Tetragonal NaSnSb from first principles

This crystal was built from NaMgSb (P4/nmm) by replacing Mg by Sn.

The geometry is from PBEsol (VASP, 450 eV cutoff) under symmetry constraints. Values from the machine-learned potential PET-OMat-S follow a separate relaxation.

Computing times, on virtual CPUs of a shared server
Method | k-points | One run
PBEsol (VASP) | 8×8×5 | 92 s on 1 CPU
revTPSS (VASP) | 8×8×5 | 4.2 min on 1 CPU
HSEsol (VASP) | 4×4×3 | 2.2 min on 12 CPUs
PET-OMat-S | n/a | under 1 s on 1 CPU
One run is the wall time to compute the 6-atom cell from scratch, at fixed geometry with those k-points, plus any analysis of its bands, orbitals and charges, which differs between methods.

The cell's proportions changed by 35% as it relaxed. A machine-learned potential finds that this structure, once disturbed, distorts and gains at least 77 meV per atom. The density of states is a broadened average over interpolated bands, and can be 20% or more from the value at the Fermi level itself.

{"space_group": "P4/nmm (No. 129, origin choice 1)", "abc_angstrom": [5.417, 5.417, 6.616], "angles": [90, 90, 90], "sites": [["Na", "2c", 0.5, 0, 0.3229], ["Sn", "2a", 0, 0, 0], ["Sb", "2c", 0, 0.5, 0.2061]]}

Property | Method and value
Formation energy (eV/atom) | PBEsol gives −0.129, PET-OMat-S gives −0.130
Volume per atom (Å³) | PBEsol gives 32.35, PET-OMat-S gives 34.33
Density of states at E_F (states/eV per atom) | PBEsol gives 0.39
Highest phonon at Γ (cm⁻¹) | PBEsol gives 164, PET-OMat-S gives 162

It has no band gap in PBEsol, and the states at the Fermi level are mainly Sn p and Sb p. With 10×10×6 k-points in place of 8×8×5, PBEsol gives a density of states at E_F of 0.45 states/eV per atom.

At 0 K, PBEsol finds almost no stiffness against one strain, though PBEsol in the program GPAW finds no imaginary vibration at the zone centre.